Relaxed structures: BaSe

In BaSe, every Ba atom was replaced by Ca or Sr. Each began in the structure of BaSe, and the atoms and the lattice relaxed within its symmetry.

BaSe (Fm-3m), relaxed in rSCAN (VASP):
{"group": "Fm-3m", "cell": {"a": 6.642}, "sites": [["Ba", "4a", 0, 0, 0], ["Se", "4b", 0, 0, 0.5]]}

CaSe (Fm-3m), relaxed in rSCAN (VASP):
{"group": "Fm-3m", "cell": {"a": 5.936}, "sites": [["Ca", "4a", 0, 0, 0], ["Se", "4b", 0, 0, 0.5]]}

SrSe (Fm-3m), relaxed in rSCAN (VASP):
{"group": "Fm-3m", "cell": {"a": 6.273}, "sites": [["Se", "4b", 0, 0, 0.5], ["Sr", "4a", 0, 0, 0]]}

SrSe (Fm-3m), held on the lattice of BaSe, relaxed in PBE (VASP):
{"group": "Fm-3m", "cell": {"a": 6.658}, "sites": [["Se", "4b", 0, 0, 0.5], ["Sr", "4a", 0, 0, 0]]}

SrSe (Fm-3m), held on the lattice of BaSe, relaxed in rSCAN (VASP):
{"group": "Fm-3m", "cell": {"a": 6.642}, "sites": [["Se", "4b", 0, 0, 0.5], ["Sr", "4a", 0, 0, 0]]}
